Monoclinic Ge2Sb2S2Te3 from first principles

The starting structure is that of Ge2Sb2Te5 (Cm), with 2/5 of the Te replaced by S in one ordered arrangement.

Structure relaxed by r2SCAN in the program VASP. Also run on that structure: GLLB-SC (GPAW). Relaxed separately: the machine-learned potential SevenNet-0.

Computing times, on virtual CPUs of a shared server
Method | k-points | One run
r2SCAN (VASP) | 5×5×4 | not given
r2SCAN (GPAW) | 5×5×4 | 30 min on 8 CPUs
GLLB-SC (GPAW) | 5×5×4 | 9.3 min on 2 CPUs
SevenNet-0 | n/a | under 1 s on 1 CPU
One run is the wall time to compute the 9-atom cell from scratch, at fixed geometry with those k-points, plus any analysis of its bands, orbitals and charges, which differs between methods.

A machine-learned potential finds that this structure, once disturbed, distorts and gains at least 44 meV per atom. Spin-orbit coupling is left out of the properties listed below, though the crystal holds Te. The formation energy's elemental references include the S8 molecule.

Monoclinic, Cm (No. 8), with a = 13.303 Å, b = 5.926 Å, c = 9.510 Å, β = 133.7°
S 2a (0.0237, 0, 0.048), 2a (0.5629, 0, 0.347)
Ge 2a (0.4944, 0, 0.036), 2a (0.0842, 0, 0.340)
Sb 2a (0.6934, 0, 0.803), 2a (0.3179, 0, 0.227)
Te 2a (0.8066, 0, 0.195), 2a (0.4085, 0, 0.608), 2a (0.2084, 0, 0.797)

Ge has 1 S at 2.29 to 2.42 and 3 Te at 2.77 to 3.42 Å.

At 0 K, SevenNet-0 finds it unstable, with imaginary vibration at the zone centre (down to 162i cm⁻¹).

Property | r2SCAN | GLLB-SC | SevenNet-0
Band gap (eV) | 0.33 | 0.62 | n/a
Formation energy (eV/atom) | −0.062 | n/a | −0.110
Volume per atom (Å³) | 30.12 | n/a | 31.53
Harmonic-mean electron mass (m_e) | 0.125 | n/a | n/a
Harmonic-mean hole mass (m_e) | 0.18 | 0.20 | n/a

In r2SCAN the gap is indirect.